Relaxed structures: TiSi4C5

One point defect at a time was put into TiSi4C5: C vacancy (site 4 of 5); Si vacancy (site 4 of 4); C-on-Si antisite (site 4 of 4). The perfect cell has 30 atoms. Its lattice was held, and the atoms relaxed.

A neutral C vacancy (site 4 of 5) in TiSi4C5 (Cm), 30-atom cell, spin-polarized, relaxed in r2SCAN (VASP):
29
Lattice="-5.2008 -4.676 0.0055 -5.2008 4.676 0.0055 3.7895 0 -6.7098" pbc="T T T"
C -1.399 -1.559 -6.627
C -1.494 1.582 -6.596
C -1.494 4.652 -6.596
Si -0.964 -3.116 -5.679
Si -0.964 -0.001 -5.679
Si -0.964 3.117 -5.654
C -4.254 -1.559 -5.401
C 0.912 0.011 -5.365
C -4.289 1.548 -5.359
Si -3.787 -3.109 -4.388
Si -3.787 -0.009 -4.388
Si -3.809 3.117 -4.378
C -1.923 -3.144 -4.028
C -1.923 0.026 -4.028
C -1.929 3.117 -3.999
Si -1.458 -1.559 -3.097
Si -6.612 -0.014 -3.015
Si -1.411 1.573 -3.02
C -4.744 -3.084 -2.785
C -4.744 -0.034 -2.785
C -4.817 3.117 -2.786
Ti -4.255 -4.656 -1.656
Ti -3.96 -1.559 -1.655
Ti -4.255 1.539 -1.656
C -7.44 -0.015 -1.326
C -2.239 1.573 -1.332
Si -7.031 -1.559 -0.322
Si -1.925 0.027 -0.296
Si -7.126 1.531 -0.29

A neutral C vacancy (site 4 of 5) in TiSi4C5 (Cm), 30-atom cell, spin-polarized, relaxed in PBEsol (VASP) (doubtful):
29
Lattice="-5.198 -4.6714 0.0072 -5.198 4.6714 0.0072 3.7896 0 -6.7037" pbc="T T T"
C -1.394 -1.557 -6.64
C -1.484 1.583 -6.6
C -1.484 4.645 -6.6
Si -0.957 -3.112 -5.681
Si -0.957 -0.002 -5.681
Si -0.954 3.114 -5.65
C -4.248 -1.557 -5.392
C 0.916 0.012 -5.354
C -4.282 1.545 -5.346
Si -3.777 -3.101 -4.375
Si -3.777 -0.013 -4.375
Si -3.802 3.114 -4.368
C -1.913 -3.14 -4.029
C -1.913 0.026 -4.029
C -1.923 3.114 -3.999
Si -1.467 -1.557 -3.068
Si -6.612 -0.013 -3.012
Si -1.414 1.571 -3.019
C -4.739 -3.057 -2.765
C -4.739 -0.058 -2.765
C -4.811 3.114 -2.782
Ti -4.264 -4.656 -1.658
Ti -4.264 1.541 -1.658
Ti -3.956 -1.557 -1.647
C -7.456 -0.002 -1.327
C -2.258 1.559 -1.334
Si -7.036 -1.557 -0.319
Si -1.92 0.014 -0.289
Si -7.118 1.543 -0.282

A neutral Si vacancy (site 4 of 4) in TiSi4C5 (Cm), 30-atom cell, spin-polarized, relaxed in r2SCAN (VASP):
29
Lattice="-5.2008 -4.676 0.0055 -5.2008 4.676 0.0055 3.7895 0 -6.7098" pbc="T T T"
C -1.441 -1.55 -6.561
C -6.44 0 -6.567
C -1.441 1.55 -6.561
Si -0.94 -3.103 -5.654
Si -0.94 3.103 -5.654
Si -0.982 0 -5.631
C -4.246 -1.554 -5.391
C -4.246 1.554 -5.391
C 0.822 0 -5.135
Si -3.756 -3.08 -4.405
Si -3.798 0 -4.39
Si -3.756 3.08 -4.405
C -1.916 -3.128 -4.03
C -1.948 0 -3.99
C -1.916 3.128 -4.03
Si -1.428 -1.565 -3.053
Si -1.428 1.565 -3.053
Si -6.635 0 -3.028
C -4.781 -3.083 -2.831
C -4.782 0 -2.817
C -4.781 3.083 -2.831
Ti 0.921 0 -1.71
Ti -4.245 -1.544 -1.648
Ti -4.245 1.544 -1.648
C -2.285 -1.751 -1.434
C -2.285 1.751 -1.434
C -7.454 0 -1.332
Si -7.048 -1.548 -0.291
Si -7.048 1.548 -0.291

A neutral Si vacancy (site 4 of 4) in TiSi4C5 (Cm), 30-atom cell, spin-polarized, relaxed in PBEsol (VASP) (doubtful):
29
Lattice="-5.198 -4.6714 0.0072 -5.198 4.6714 0.0072 3.7896 0 -6.7037" pbc="T T T"
C -1.432 -1.545 -6.561
C -6.433 0 -6.579
C -1.432 1.545 -6.561
Si -0.937 -3.106 -5.657
Si -0.937 3.106 -5.657
Si -0.976 0 -5.623
C -4.243 -1.55 -5.384
C -4.243 1.55 -5.384
C 0.823 0 -5.101
Si -3.748 -3.07 -4.395
Si -3.799 0 -4.38
Si -3.748 3.07 -4.395
C -1.909 -3.127 -4.03
C -1.949 0 -3.984
C -1.909 3.127 -4.03
Si -1.43 -1.566 -3.05
Si -6.632 0 -3.021
Si -1.43 1.566 -3.05
C -4.78 -3.07 -2.823
C -4.775 0 -2.798
C -4.78 3.07 -2.823
Ti 0.905 0 -1.71
Ti -4.231 -1.549 -1.643
Ti -4.231 1.549 -1.643
C -2.285 -1.754 -1.429
C -2.285 1.754 -1.429
C -7.473 0 -1.334
Si -7.043 -1.547 -0.285
Si -7.043 1.547 -0.285

A neutral C-on-Si antisite (site 4 of 4) in TiSi4C5 (Cm), 30-atom cell, relaxed in r2SCAN (VASP):
30
Lattice="-5.2008 -4.676 0.0055 -5.2008 4.676 0.0055 3.7895 0 -6.7098" pbc="T T T"
C -1.452 -1.562 -6.606
C 3.542 0 -6.595
C -1.452 1.562 -6.606
Si -1.002 -3.123 -5.653
Si -0.904 0 -5.705
Si -1.002 3.123 -5.653
C 1.052 0 -5.555
C -4.288 -1.542 -5.404
C -4.288 1.542 -5.404
Si -3.774 -3.123 -4.442
Si -3.778 0 -4.413
Si -3.774 3.123 -4.442
C -1.926 -3.089 -3.97
C -1.889 0 -4.038
C -1.926 3.089 -3.97
Si -1.414 -1.511 -2.989
Si -6.646 0 -3.013
Si -1.414 1.511 -2.989
C -4.74 -3.131 -2.835
C -4.764 0 -2.806
C -4.74 3.131 -2.835
Ti -4.206 -1.554 -1.66
Ti -4.206 1.554 -1.66
Ti 0.896 0 -1.646
C -7.477 0 -1.323
C -2.19 -1.365 -1.205
C -2.19 1.365 -1.205
Si -7.075 -1.595 -0.308
C -1.833 0 -0.286
Si -7.075 1.595 -0.308

A neutral C-on-Si antisite (site 4 of 4) in TiSi4C5 (Cm), 30-atom cell, relaxed in PBEsol (VASP):
30
Lattice="-5.198 -4.6714 0.0072 -5.198 4.6714 0.0072 3.7896 0 -6.7037" pbc="T T T"
C -1.448 -1.561 -6.612
C 3.525 0 -6.592
C -1.448 1.561 -6.612
Si -0.893 0 -5.706
Si -1.001 -3.122 -5.649
C 1.065 0 -5.566
Si -1.001 3.122 -5.649
C -4.286 -1.54 -5.398
C -4.286 1.54 -5.398
Si -3.769 -3.122 -4.439
Si -3.77 0 -4.407
Si -3.769 3.122 -4.439
C -1.921 -3.082 -3.962
C -1.881 0 -4.039
C -1.921 3.082 -3.962
Si -1.413 -1.505 -2.976
Si -6.642 0 -3.006
Si -1.413 1.505 -2.976
C -4.731 -3.131 -2.823
C -4.755 0 -2.792
C -4.731 3.131 -2.823
Ti -4.198 -1.554 -1.656
Ti -4.198 1.554 -1.656
Ti 0.892 0 -1.637
C -7.485 0 -1.322
C -2.193 -1.342 -1.191
C -2.193 1.342 -1.191
Si -7.078 -1.598 -0.311
C -1.837 0 -0.283
Si -7.078 1.598 -0.311
